Relaxed structures: La4Ti3O12

In La4Ti3O12, one La atom in 8 (6-fold site) was replaced by Sr, Zr or Hf. All runs used one cell of 38 atoms, in which the atoms and the lattice relaxed.

Zr substituting for La (6-fold site) in La4Ti3O12 (R-3), 1 in 8, spin-polarized, relaxed in PBE:
38
Lattice="-5.5652 0 0 2.7826 -4.8196 0 2.7826 -1.6065 17.5483" pbc="T T T"
Ti 2.783 -4.82 0.059
O -3.167 -3.141 1.071
O -1.261 -1.172 1.071
O -3.919 -0.506 1.071
La 0 -3.213 1.257
Ti -2.783 -1.607 2.324
O 0.81 -4.772 3.236
O -1.755 -3.135 3.236
O 0.945 -1.733 3.236
Zr 2.783 -4.82 3.919
La 0 -3.213 5.218
O -1.256 -5.245 5.477
O 2.388 -3.285 5.477
O -1.131 -1.109 5.477
Ti -2.783 -1.607 6.399
O 0.329 -4.821 7.602
La 2.783 -4.82 7.586
O -1.557 -2.693 7.602
O 1.229 -2.124 7.602
Ti 0 -3.213 8.752
O -1.231 -4.315 9.794
O 1.57 -3.728 9.794
O -0.339 -1.596 9.794
La -2.783 -1.607 10.009
Ti 2.783 -4.82 11.154
O 1.173 -5.298 11.969
O -2.392 -3.186 11.969
O 1.219 -1.155 11.969
La 0 -3.213 12.38
La -2.783 -1.607 14.091
O -1.172 -4.344 14.338
O 1.566 -3.663 14.338
O -0.393 -1.632 14.338
Ti 2.783 -4.82 15.199
La 0 -3.213 16.39
O 4.011 -5.92 16.482
O 1.216 -5.333 16.482
O 3.121 -3.206 16.482

Hf substituting for La (6-fold site) in La4Ti3O12 (R-3), 1 in 8, spin-polarized, relaxed in PBE:
38
Lattice="-5.5624 0 0 2.7812 -4.8171 0 2.7812 -1.6057 17.5604" pbc="T T T"
Ti 2.781 -4.817 0.058
O -3.167 -3.135 1.066
O -1.264 -1.175 1.066
O -3.913 -0.507 1.066
La 0 -3.211 1.261
Ti -2.781 -1.606 2.324
O 0.827 -4.772 3.236
O -1.765 -3.147 3.236
O 0.938 -1.715 3.236
Hf 2.781 -4.817 3.956
La 0 -3.211 5.217
O -1.26 -5.238 5.479
O 2.385 -3.29 5.479
O -1.125 -1.107 5.479
Ti -2.781 -1.606 6.413
O 0.326 -4.82 7.603
La 2.781 -4.817 7.598
O -1.556 -2.69 7.603
O 1.23 -2.124 7.603
Ti 0 -3.211 8.756
O -1.232 -4.312 9.798
O 1.57 -3.728 9.798
O -0.337 -1.594 9.798
La -2.781 -1.606 10.021
Ti 2.781 -4.817 11.16
O 1.172 -5.296 11.976
O -2.391 -3.184 11.976
O 1.219 -1.154 11.976
La 0 -3.211 12.394
La -2.781 -1.606 14.105
O -1.172 -4.341 14.347
O 1.564 -3.662 14.347
O -0.392 -1.632 14.347
Ti 2.781 -4.817 15.21
La 0 -3.211 16.404
O 4.011 -5.916 16.491
O 1.215 -5.333 16.491
O 3.118 -3.203 16.491
